Relaxed structures: TiSiC2

In TiSiC2, every Ti atom was replaced by Ge, Zr or Hf. Each began in the structure of TiSiC2, and the atoms and the lattice relaxed within its symmetry.

TiSiC2 (R3m), relaxed in BLYP (VASP):
{"group": "R3m", "cell": {"a": 3.224, "c": 16.271}, "sites": [["C", "3a", 0, 0, 0.0056], ["C", "3a", 0, 0, 0.4936], ["Si", "3a", 0, 0, 0.3752], ["Ti", "3a", 0, 0, 0.8757]]}

GeSiC2 (R3m), relaxed in PBEsol (Quantum ESPRESSO):
{"group": "R3m", "cell": {"a": 3.154, "c": 15.456}, "sites": [["C", "3a", 0, 0, 0.5033], ["C", "3a", 0, 0, 0.9967], ["Ge", "3a", 0, 0, 0.1253], ["Si", "3a", 0, 0, 0.6247]]}

GeSiC2 (R3m), relaxed in BLYP (VASP):
{"group": "R3m", "cell": {"a": 3.211, "c": 15.75}, "sites": [["C", "3a", 0, 0, 0.0039], ["C", "3a", 0, 0, 0.4961], ["Ge", "3a", 0, 0, 0.8745], ["Si", "3a", 0, 0, 0.3755]]}

ZrSiC2 (R3m), relaxed in BLYP (VASP):
{"group": "R3m", "cell": {"a": 3.357, "c": 17.14}, "sites": [["C", "3a", 0, 0, 0.5114], ["C", "3a", 0, 0, 0.9911], ["Si", "3a", 0, 0, 0.6233], ["Zr", "3a", 0, 0, 0.1243]]}

HfSiC2 (R3m), relaxed in BLYP (VASP):
{"group": "R3m", "cell": {"a": 3.351, "c": 16.946}, "sites": [["C", "3a", 0, 0, 0.008], ["C", "3a", 0, 0, 0.4898], ["Hf", "3a", 0, 0, 0.8754], ["Si", "3a", 0, 0, 0.3768]]}

ZrSiC2 (R3m), held on the lattice of TiSiC2, relaxed in BLYP (VASP):
{"group": "R3m", "cell": {"a": 3.223, "c": 16.272}, "sites": [["C", "3a", 0, 0, 0.5123], ["C", "3a", 0, 0, 0.9898], ["Si", "3a", 0, 0, 0.6247], ["Zr", "3a", 0, 0, 0.1232]]}

ZrSiC2 (R3m), held on the lattice of TiSiC2, relaxed in r2SCAN (VASP):
{"group": "R3m", "cell": {"a": 3.184, "c": 16.035}, "sites": [["C", "3a", 0, 0, 0.0105], ["C", "3a", 0, 0, 0.4877], ["Si", "3a", 0, 0, 0.375], ["Zr", "3a", 0, 0, 0.8768]]}
